Relaxed structures: SrBiCuS3

In SrBiCuS3, every S atom was replaced by O or Se. Each began in the structure of SrBiCuS3, and the atoms and the lattice relaxed within its symmetry.

SrBiCuS3 (Cmcm), relaxed in PBE+D3(BJ) (CP2K):
{"group": "Cmcm", "cell": {"a": 3.969, "b": 12.82, "c": 10.394}, "sites": [["Bi", "4a", 0, 0, 0], ["Cu", "4c", 0, 0.4676, 0.75], ["S", "4c", 0, 0.0762, 0.75], ["S", "8f", 0, 0.3547, 0.5693], ["Sr", "4c", 0, 0.2521, 0.25]]}

SrBiCuO3 (Cmcm), unstable to distortion according to a learned potential, relaxed in PBE+D3(BJ) (CP2K):
{"group": "Cmcm", "cell": {"a": 3.479, "b": 11.566, "c": 9.037}, "sites": [["Bi", "4a", 0, 0, 0], ["Cu", "4c", 0, 0.4785, 0.75], ["O", "4c", 0, 0.0919, 0.75], ["O", "8f", 0, 0.3624, 0.5782], ["Sr", "4c", 0, 0.2509, 0.25]]}

SrBiCuSe3 (Cmcm), relaxed in PBE+D3(BJ) (CP2K):
{"group": "Cmcm", "cell": {"a": 4.129, "b": 13.274, "c": 10.789}, "sites": [["Bi", "4a", 0, 0, 0], ["Cu", "4c", 0, 0.4656, 0.25], ["Se", "4c", 0, 0.0782, 0.25], ["Se", "8f", 0, 0.3519, 0.0646], ["Sr", "4c", 0, 0.2486, 0.75]]}

SrBiCuSe3 (Cmcm), held on the lattice of SrBiCuS3, relaxed in PBE (Quantum ESPRESSO):
{"group": "Cmcm", "cell": {"a": 4.006, "b": 13.07, "c": 10.544}, "sites": [["Bi", "4a", 0, 0, 0], ["Cu", "4c", 0, 0.4637, 0.75], ["Se", "4c", 0, 0.0788, 0.75], ["Se", "8f", 0, 0.3479, 0.5619], ["Sr", "4c", 0, 0.2489, 0.25]]}

SrBiCuSe3 (Cmcm), held on the lattice of SrBiCuS3, relaxed in PBE+D3(BJ) (CP2K):
{"group": "Cmcm", "cell": {"a": 3.968, "b": 12.817, "c": 10.393}, "sites": [["Bi", "4a", 0, 0, 0], ["Cu", "4c", 0, 0.4631, 0.75], ["Se", "4c", 0, 0.0795, 0.75], ["Se", "8f", 0, 0.3453, 0.56], ["Sr", "4c", 0, 0.2485, 0.25]]}
